Magnetic moments of BaFe12B6 (R-3m)

The starting structure is that of CaNi12B6 (R-3m), with Ni replaced by Fe, and Ca replaced by Ba.

VASP relaxed the atoms and the lattice in PBE, with PBE PAW potentials (B, Fe_pv, Ba_sv_GW), a 520 eV cutoff, Gaussian smearing of 0.1 eV and 5×5×5 k-points along the computed cell's own vectors. The spins are collinear and spin–orbit coupling is left out, so no moment has an orbital part. An atom's moment is the part within a sphere round it, so the atoms' moments needn't add up to the cell's. In a test, such moments on V to Ni lay typically 0.2 to 0.4 μB from measured ordered moments. In a test, a search of spin orders like the one below ended with antiparallel spins for three in four known antiferromagnets, and with parallel ones for seven in eight ferromagnets.

Computing times, on virtual CPUs of a shared server
Method | k-points | Work | Runs | Total CPU time
PBE (VASP) | 5×5×5 | 1 cell of 19 atoms, relaxed | 5 | 16 h
A total includes any relaxation, mostly from another method's geometry, and further runs for band edges, spin states, other properties or references, whose cells and meshes can differ.

The PBE formation energy is against the pure elements, each relaxed by the same method, and has no fitted corrections. In a test on known compounds, such values lay typically 0.05 eV per atom from measured enthalpies, and over 0.18 in one case of ten. It doesn't show whether the crystal is stable against other compounds.

Property | Method and value
Net spin moment of the 19-atom cell | PBE gives 20.61 μB
Formation energy | PBE gives −0.168 eV/atom
Volume | PBE gives 10.80 Å³ per atom

In PBE the state given has parallel spins, and no gap or one of under 0.1 eV. Its spins started with sizes of 3 μB on Fe. The crystal was first relaxed from a start with parallel spins, and two other patterns of signs were then tried at that geometry. The first state is the one given. The nearest other had antiparallel spins that don't cancel, with a net moment of 10.79 μB for this cell, and lay 49 meV per atom of Fe above it. An order that wasn't tried may lie lower. The relaxation kept the symmetry of the atoms and their starting spins. Any distortions of under 0.02 Å were then averaged out.

The crystal is trigonal, R-3m (No. 166, hexagonal axes), with a = 9.720 Å, c = 7.526 Å. These and the sites are of the conventional cell, and the computed one has 19 atoms.

Element | Site | Position | Spin moment in PBE (μB)
B | 18h | 0.1859, 0.3718, 0.0418 | −0.15
Fe | 18g | 0, 0.3663, 1/2 | 1.51
Fe | 18h | 0.0898, 0.1797, 0.3720 | 2.13
Ba | 3a | 0, 0, 0 | −0.03